Relaxed structures: K3As

In K3As, every K atom was replaced by Na or Rb. Each began in the structure of K3As, and the atoms and the lattice relaxed within its symmetry.

Rb3As (P63/mmc), relaxed in PBEsol (VASP):
{"group": "P6_3/mmc", "cell": {"a": 6.026, "c": 10.641}, "sites": [["As", "2c", "1/3", "2/3", 0.25], ["Rb", "2b", 0, 0, 0.25], ["Rb", "4f", "1/3", "2/3", 0.5798]]}

Rb3As (P63/mmc), held on the lattice of K3As, relaxed in PBEsol (VASP):
{"group": "P6_3/mmc", "cell": {"a": 5.756, "c": 10.197}, "sites": [["As", "2c", "1/3", "2/3", 0.25], ["Rb", "2b", 0, 0, 0.25], ["Rb", "4f", "1/3", "2/3", 0.5822]]}
